Relaxed structures: SnGe3S4

In SnGe3S4, every Ge atom was replaced by Zn, Cd or Pb. Each began in the structure of SnGe3S4, and the atoms and the lattice relaxed within its symmetry.

SnGe3S4 (Cmmm), unstable to distortion according to a learned potential, relaxed in PBEsol (VASP):
{"group": "Cmmm", "cell": {"a": 7.715, "b": 10.889, "c": 3.844}, "sites": [["Ge", "2d", 0, 0, 0.5], ["Ge", "4e", 0.25, 0.25, 0], ["S", "4g", 0.2369, 0, 0], ["S", "4j", 0, 0.2435, 0.5], ["Sn", "2c", 0, 0.5, 0.5]]}

SnCd3S4 (Cmmm), held on the lattice of SnGe3S4, relaxed in PBEsol (VASP):
{"group": "Cmmm", "cell": {"a": 7.71, "b": 10.885, "c": 3.847}, "sites": [["Cd", "2d", 0, 0, 0.5], ["Cd", "4e", 0.25, 0.25, 0], ["S", "4g", 0.2404, 0, 0], ["S", "4j", 0, 0.2448, 0.5], ["Sn", "2c", 0, 0.5, 0.5]]}
